Computed properties of Tl5InBi6 (I4/mmm)

The starting structure is that of TlBi (Pm-3m), with 1/6 of the Tl replaced by In in one ordered arrangement.

Method
VASP relaxed the cell in PBEsol, with PBE PAW potentials (In_d, Tl_d, Bi_d), a 450 eV cutoff, Gaussian smearing of 0.1 eV. A copy was also relaxed with the machine-learned potential PET-OMAD-S.

Computing times, on virtual CPUs of a shared server
Method | k-points | One run
PBEsol (VASP) | 5×5×5 | 3.2 min on 2 CPUs
PET-OMAD-S | n/a | under 1 s on 1 CPU
One run is the wall time to compute the 12-atom cell from scratch, at fixed geometry with those k-points, plus any analysis of its bands, orbitals and charges, which differs between methods.

A machine-learned potential finds that this structure, once disturbed, distorts and gains at least 76 meV per atom. The density of states is a broadened average over interpolated bands, and can be 20% or more from the value at the Fermi level itself.

Structure
Tetragonal, I4/mmm (No. 139), with a = 5.915 Å, c = 20.284 Å
In 2a (0, 0, 0)
Tl 4e (0, 0, 0.1657), 4e (0, 0, 0.3329), 2b (0, 0, 1/2)
Bi 8g (0, 1/2, 0.0815), 4d (0, 1/2, 1/4)

Properties
Property | PBEsol | PET-OMAD-S
Formation energy (eV/atom) | 0.041 | 0.034
Volume per atom (Å³) | 29.57 | 29.27
Density of states within 0.4 eV of E_F (states/eV per atom) | 0.53 | n/a

It has no band gap in PBEsol, and the states at the Fermi level are mainly Bi p. With 7×7×7 k-points in place of 5×5×5, PBEsol gives a density of states within 0.4 eV of E_F of 0.59 states/eV per atom.

Stability
At 0 K, PET-OMAD-S finds a vibration that is very soft or unstable. In PBEsol it is unstable against its elements.